Orthorhombic W3O5Se4 from first principles

W3O5Se4 was derived from W3O5S4 (Amm2; itself made from WO3 by substitution) by replacing S by Se.

Structure relaxed by rev-vdW-DF2 in the program VASP.

Computing times, on virtual CPUs of a shared server
Method | k-points | One run
rev-vdW-DF2 (VASP) | 8×4×4 | 3.3 min on 12 CPUs
rSCAN (VASP) | 8×4×4 | 5.8 min on 4 CPUs
One run is the wall time to compute the 12-atom cell from scratch, at fixed geometry with those k-points, plus any analysis of its bands, orbitals and charges, which differs between methods.

A machine-learned potential finds that this structure, once disturbed, distorts and gains at least 126 meV per atom.

data_W3O5Se4
_symmetry_space_group_name_H-M 'Amm2'
_symmetry_Int_Tables_number 38
_cell_length_a 3.767
_cell_length_b 7.576
_cell_length_c 18.819
_cell_angle_alpha 90
_cell_angle_beta 90
_cell_angle_gamma 90
loop_
_atom_site_label
_atom_site_fract_x
_atom_site_fract_y
_atom_site_fract_z
O1 0 0 0.2888
O2 0 0 0.7741
O3 0 0.3181 0.0749
O4 0.5 0 0.4899
Se1 0 0.2844 0.4065
Se2 0.5 0.2297 0.2
W1 0 0.2502 0.2831
W2 0 0 0.5183

Method | Formation energy (eV/atom) | Volume per atom (Å³)
rev-vdW-DF2 | −1.092 | 22.38

It has no band gap in rev-vdW-DF2.